Relaxed structures: Hf2Cu3Ga

One point defect at a time was put into Hf2Cu3Ga: Hf-on-Cu antisite (site 2 of 2); Ga vacancy; Hf vacancy (next to 10 Cu, 2 Ga and 2 Hf). The perfect cell has 36 atoms. Its lattice was held, and the atoms relaxed.

Hf2Cu3Ga (Fmmm), relaxed in PBEsol:
{"group": "Fmmm", "cell": {"a": 5.86, "b": 8.461, "c": 14.649}, "sites": [["Cu", "8i", 0, 0, 0.1664], ["Cu", "16m", 0, 0.2498, 0.4169], ["Ga", "8i", 0, 0, 0.3337], ["Hf", "8f", 0.25, 0.25, 0.25], ["Hf", "8g", 0.2441, 0, 0]]}

A neutral Hf-on-Cu antisite (site 2 of 2) in Hf2Cu3Ga (Fmmm), 36-atom cell, relaxed in r2SCAN:
36
Lattice="0 -4.2111 -7.3014 0 -4.2111 7.3014 -9.0693 -4.2111 0" pbc="T T T"
Cu -3.388 -6.328 -6.211
Cu -6.058 -6.367 -6.038
Cu -8.965 -8.456 -4.87
Ga -3.047 -4.277 -4.871
Ga -6.373 -8.404 -4.835
Hf -4.567 -6.413 -3.685
Hf -1.504 -6.239 -3.712
Hf -7.62 -6.151 -3.647
Ga -3.181 -8.476 -2.42
Ga -8.851 -8.425 -2.433
Cu -6.095 -8.398 -2.433
Ga -5.87 -4.29 -2.434
Cu -3.332 -4.174 -2.406
Cu -2.737 -6.32 -1.277
Cu -2.689 -2.094 -1.264
Cu -6.458 -6.341 -1.191
Cu -0.134 -6.295 -1.211
Cu -0.038 -2.105 -1.228
Hf -7.593 -4.049 -0.176
Hf -7.537 -8.567 0.048
Hf -1.517 -4.12 -0.046
Hf -1.458 -8.545 0.086
Hf -4.54 -7.865 0.101
Hf -4.493 -4.604 0.17
Cu -9.047 -10.549 1.223
Cu -8.952 -6.331 1.21
Cu -6.435 -6.28 1.242
Cu -2.628 -6.306 1.181
Cu -6.002 -8.437 2.4
Cu -2.764 -4.176 2.424
Ga -0.119 -4.204 2.425
Hf -4.515 -6.242 3.204
Hf -1.506 -6.442 3.652
Hf -7.542 -6.497 3.831
Cu -0.364 -4.203 4.876
Hf -5.312 -6.259 6.136

A neutral Hf-on-Cu antisite (site 2 of 2) in Hf2Cu3Ga (Fmmm), 36-atom cell, relaxed in PBEsol:
36
Lattice="0 -4.2304 -7.3245 0 -4.2304 7.3245 -8.7904 -4.2304 0" pbc="T T T"
Cu -3.233 -6.357 -6.228
Cu -5.897 -6.357 -6.049
Cu -8.755 -8.49 -4.888
Ga -6.146 -8.435 -4.865
Ga -2.824 -4.31 -4.882
Hf -4.416 -6.395 -3.723
Hf -1.46 -6.346 -3.697
Hf -7.381 -6.243 -3.61
Cu -5.832 -8.425 -2.459
Ga -5.686 -4.278 -2.471
Ga -8.756 -8.467 -2.449
Ga -3.144 -8.535 -2.417
Cu -3.133 -4.196 -2.422
Cu -2.713 -6.359 -1.281
Cu -2.575 -2.115 -1.261
Cu -6.157 -6.35 -1.213
Cu -0.121 -6.334 -1.201
Cu 0 -2.121 -1.217
Hf -7.343 -4.086 -0.167
Hf -7.319 -8.569 -0.045
Hf -1.402 -8.544 0.034
Hf -1.476 -4.165 -0.008
Hf -4.403 -7.964 0.166
Hf -4.358 -4.617 0.163
Cu -8.689 -10.592 1.231
Cu -8.777 -6.357 1.226
Cu -6.286 -6.302 1.232
Cu -2.521 -6.348 1.183
Cu -6.047 -8.45 2.406
Cu -2.732 -4.209 2.435
Ga -0.003 -4.225 2.433
Hf -4.388 -6.338 3.222
Hf -1.47 -6.397 3.647
Hf -7.32 -6.451 3.867
Cu -0.284 -4.236 4.896
Hf -5.161 -6.29 6.162

A neutral Ga vacancy in Hf2Cu3Ga (Fmmm), 36-atom cell, relaxed in r2SCAN:
{"group": "Fmm2", "cell": {"a": 8.422, "b": 18.139, "c": 14.603}, "sites": [["Cu", "4a", 0, 0, 0.5001], ["Cu", "4a", 0, 0, 0.8364], ["Cu", "8c", 0, 0.1486, 0.332], ["Cu", "8c", 0, 0.1833, 0.9994], ["Cu", "8d", 0.249, 0, 0.0868], ["Cu", "8d", 0.2499, 0, 0.7527], ["Cu", "16e", 0.2495, 0.1559, 0.2489], ["Cu", "16e", 0.2498, 0.1743, 0.5831], ["Ga", "4a", 0, 0, 0.3327], ["Ga", "8c", 0, 0.1533, 0.8336], ["Ga", "8c", 0, 0.1728, 0.4978], ["Hf", "8b", 0.25, 0.25, 0.4023], ["Hf", "8c", 0, 0.0827, 0.6604], ["Hf", "8c", 0, 0.084, 0.1535], ["Hf", "8c", 0, 0.2478, 0.1757], ["Hf", "16e", 0.2417, 0.082, 0.9284]]}

A neutral Ga vacancy in Hf2Cu3Ga (Fmmm), 36-atom cell, relaxed in PBEsol:
{"group": "Fmm2", "cell": {"a": 8.461, "b": 17.581, "c": 14.649}, "sites": [["Cu", "4a", 0, 0, 0.1655], ["Cu", "4a", 0, 0, 0.5007], ["Cu", "8c", 0, 0.1513, 0.9994], ["Cu", "8c", 0, 0.1827, 0.6665], ["Cu", "8d", 0.2488, 0, 0.9188], ["Cu", "8d", 0.2496, 0, 0.7525], ["Cu", "16e", 0.249, 0.1571, 0.9161], ["Cu", "16e", 0.2498, 0.1733, 0.2497], ["Ga", "4a", 0, 0, 0.9994], ["Ga", "8c", 0, 0.1565, 0.4995], ["Ga", "8c", 0, 0.1688, 0.1649], ["Hf", "8b", 0.25, 0.25, 0.0724], ["Hf", "8c", 0, 0.0822, 0.3286], ["Hf", "8c", 0, 0.0837, 0.8214], ["Hf", "8c", 0, 0.2478, 0.841], ["Hf", "16e", 0.2373, 0.0817, 0.5935]]}

A neutral Hf vacancy (next to 10 Cu, 2 Ga and 2 Hf) in Hf2Cu3Ga (Fmmm), 36-atom cell, relaxed in r2SCAN:
35
Lattice="0 -4.2111 -7.3014 0 -4.2111 7.3014 -9.0693 -4.2111 0" pbc="T T T"
Cu -3.244 -6.306 -6.102
Cu -5.863 -6.296 -6.038
Cu -8.867 -8.419 -4.941
Hf -1.527 -6.271 -3.903
Hf -7.572 -6.322 -3.73
Hf -4.567 -6.303 -3.373
Ga -0.033 -4.218 -2.467
Cu -6.293 -8.414 -2.427
Cu -2.759 -4.214 -2.424
Cu -0.142 -6.31 -1.269
Cu -0.002 -2.125 -1.277
Cu -6.027 -10.525 -1.161
Cu -2.78 -6.322 -1.195
Cu -2.942 -2.087 -1.205
Cu -6.309 -6.321 -1.141
Hf -4.535 -8.339 -0.136
Hf -4.605 -4.291 -0.094
Hf -7.524 -8.533 0.009
Hf -1.262 -8.51 0.087
Hf -1.558 -4.112 0.062
Cu -8.794 -6.318 1.136
Cu -3.1 -6.309 1.207
Cu -0.082 -6.301 1.157
Cu -5.981 -6.349 1.265
Ga -8.969 -8.413 2.41
Ga -3.303 -8.415 2.429
Ga -5.997 -4.208 2.418
Cu -3.157 -4.195 2.427
Cu -6.009 -8.431 2.508
Hf -1.53 -6.353 3.508
Hf -7.576 -6.302 3.649
Hf -4.563 -6.312 3.826
Cu -0.105 -4.21 4.833
Ga -2.787 -4.197 4.871
Ga -6.422 -8.418 5.013

A neutral Hf vacancy (next to 10 Cu, 2 Ga and 2 Hf) in Hf2Cu3Ga (Fmmm), 36-atom cell, relaxed in PBEsol:
35
Lattice="0 -4.2304 -7.3245 0 -4.2304 7.3245 -8.7904 -4.2304 0" pbc="T T T"
Cu -5.76 -6.333 -6.078
Cu -3.131 -6.345 -6.115
Cu -8.673 -8.459 -4.92
Hf -1.488 -6.325 -3.836
Hf -7.34 -6.357 -3.717
Hf -4.426 -6.313 -3.464
Ga -0.027 -4.239 -2.453
Cu -6.034 -8.452 -2.446
Cu -2.709 -4.23 -2.43
Cu -0.059 -6.347 -1.251
Cu -0.013 -2.132 -1.266
Cu -5.873 -10.572 -1.184
Cu -2.71 -6.351 -1.202
Cu -6.095 -6.344 -1.165
Cu -2.863 -2.102 -1.203
Hf -4.4 -8.4 -0.105
Hf -4.474 -4.298 -0.098
Hf -7.293 -8.528 0.003
Hf -1.19 -8.524 0.059
Hf -1.506 -4.16 0.061
Cu -8.538 -6.336 1.16
Cu -2.999 -6.336 1.207
Cu -0.016 -6.338 1.182
Cu -5.803 -6.371 1.255
Ga -8.707 -8.452 2.422
Ga -3.108 -8.455 2.414
Ga -5.845 -4.229 2.402
Cu -3.029 -4.222 2.436
Cu -5.844 -8.468 2.492
Hf -1.486 -6.364 3.562
Hf -7.342 -6.324 3.659
Hf -4.423 -6.365 3.788
Ga -2.76 -4.223 4.902
Cu -0.094 -4.23 4.852
Ga -6.212 -8.454 5.009
